Relaxed structures: ZnAl2Se4

Biaxial strain was applied to ZnAl2Se4 in the (0001) plane. Positive strain is tensile. The atoms and the rest of the lattice relaxed, so that the only stress is the imposed one.

ZnAl2Se4 (R-3m), relaxed in HSE06+D3 (VASP):
{"group": "R-3m", "cell": {"a": 3.841, "c": 38.767}, "sites": [["Al", "6c", 0, 0, 0.2392], ["Se", "6c", 0, 0, 0.1216], ["Se", "6c", 0, 0, 0.2983], ["Zn", "3a", 0, 0, 0]]}

ZnAl2Se4 (R-3m), relaxed in rev-vdW-DF2 (VASP):
{"group": "R-3m", "cell": {"a": 3.866, "c": 38.454}, "sites": [["Al", "6c", 0, 0, 0.2375], ["Se", "6c", 0, 0, 0.1242], ["Se", "6c", 0, 0, 0.2979], ["Zn", "3a", 0, 0, 0]]}

ZnAl2Se4 (R-3m), relaxed in r2SCAN+D3(BJ) (VASP):
{"group": "R-3m", "cell": {"a": 3.833, "c": 38.312}, "sites": [["Al", "6c", 0, 0, 0.238], ["Se", "6c", 0, 0, 0.1232], ["Se", "6c", 0, 0, 0.2978], ["Zn", "3a", 0, 0, 0]]}

ZnAl2Se4 (R-3m), +1% biaxial strain in the (0001) plane, relaxed in HSE06+D3 (VASP):
{"group": "R-3m", "cell": {"a": 3.879, "c": 38.57}, "sites": [["Al", "6c", 0, 0, 0.239], ["Se", "6c", 0, 0, 0.1214], ["Se", "6c", 0, 0, 0.2984], ["Zn", "3a", 0, 0, 0]]}

ZnAl2Se4 (R-3m), +1% biaxial strain in the (0001) plane, relaxed in rev-vdW-DF2 (VASP):
{"group": "R-3m", "cell": {"a": 3.905, "c": 38.256}, "sites": [["Al", "6c", 0, 0, 0.2373], ["Se", "6c", 0, 0, 0.1241], ["Se", "6c", 0, 0, 0.298], ["Zn", "3a", 0, 0, 0]]}

ZnAl2Se4 (R-3m), +1% biaxial strain in the (0001) plane, relaxed in r2SCAN+D3(BJ) (VASP):
{"group": "R-3m", "cell": {"a": 3.872, "c": 38.116}, "sites": [["Al", "6c", 0, 0, 0.2377], ["Se", "6c", 0, 0, 0.1231], ["Se", "6c", 0, 0, 0.2979], ["Zn", "3a", 0, 0, 0]]}

ZnAl2Se4 (R-3m), +2% biaxial strain in the (0001) plane, relaxed in HSE06+D3 (VASP):
{"group": "R-3m", "cell": {"a": 3.917, "c": 38.369}, "sites": [["Al", "6c", 0, 0, 0.2388], ["Se", "6c", 0, 0, 0.1213], ["Se", "6c", 0, 0, 0.2986], ["Zn", "3a", 0, 0, 0]]}

ZnAl2Se4 (R-3m), +2% biaxial strain in the (0001) plane, relaxed in rev-vdW-DF2 (VASP):
{"group": "R-3m", "cell": {"a": 3.944, "c": 38.042}, "sites": [["Al", "6c", 0, 0, 0.237], ["Se", "6c", 0, 0, 0.1241], ["Se", "6c", 0, 0, 0.2981], ["Zn", "3a", 0, 0, 0]]}

ZnAl2Se4 (R-3m), +2% biaxial strain in the (0001) plane, relaxed in r2SCAN+D3(BJ) (VASP):
{"group": "R-3m", "cell": {"a": 3.91, "c": 37.917}, "sites": [["Al", "6c", 0, 0, 0.2375], ["Se", "6c", 0, 0, 0.123], ["Se", "6c", 0, 0, 0.298], ["Zn", "3a", 0, 0, 0]]}

ZnAl2Se4 (R-3m), +3% biaxial strain in the (0001) plane, relaxed in HSE06+D3 (VASP):
{"group": "R-3m", "cell": {"a": 3.956, "c": 38.156}, "sites": [["Al", "6c", 0, 0, 0.2385], ["Se", "6c", 0, 0, 0.1213], ["Se", "6c", 0, 0, 0.2987], ["Zn", "3a", 0, 0, 0]]}

ZnAl2Se4 (R-3m), +3% biaxial strain in the (0001) plane, relaxed in rev-vdW-DF2 (VASP):
{"group": "R-3m", "cell": {"a": 3.982, "c": 37.824}, "sites": [["Al", "6c", 0, 0, 0.2367], ["Se", "6c", 0, 0, 0.1241], ["Se", "6c", 0, 0, 0.2982], ["Zn", "3a", 0, 0, 0]]}

ZnAl2Se4 (R-3m), +3% biaxial strain in the (0001) plane, relaxed in r2SCAN+D3(BJ) (VASP):
{"group": "R-3m", "cell": {"a": 3.948, "c": 37.718}, "sites": [["Al", "6c", 0, 0, 0.2372], ["Se", "6c", 0, 0, 0.1229], ["Se", "6c", 0, 0, 0.2982], ["Zn", "3a", 0, 0, 0]]}

ZnAl2Se4 (R-3m), +3% biaxial strain in the (0001) plane, other dimensions held, relaxed in HSE06+D3 (VASP):
{"group": "R-3m", "cell": {"a": 3.956, "c": 38.768}, "sites": [["Al", "6c", 0, 0, 0.2398], ["Se", "6c", 0, 0, 0.1196], ["Se", "6c", 0, 0, 0.2991], ["Zn", "3a", 0, 0, 0]]}

ZnAl2Se4 (R-3m), +3% biaxial strain in the (0001) plane, other dimensions held, relaxed in rev-vdW-DF2 (VASP):
{"group": "R-3m", "cell": {"a": 3.982, "c": 38.454}, "sites": [["Al", "6c", 0, 0, 0.238], ["Se", "6c", 0, 0, 0.1225], ["Se", "6c", 0, 0, 0.2986], ["Zn", "3a", 0, 0, 0]]}

ZnAl2Se4 (R-3m), +3% biaxial strain in the (0001) plane, other dimensions held, relaxed in r2SCAN+D3(BJ) (VASP):
{"group": "R-3m", "cell": {"a": 3.948, "c": 38.302}, "sites": [["Al", "6c", 0, 0, 0.2385], ["Se", "6c", 0, 0, 0.1214], ["Se", "6c", 0, 0, 0.2985], ["Zn", "3a", 0, 0, 0]]}
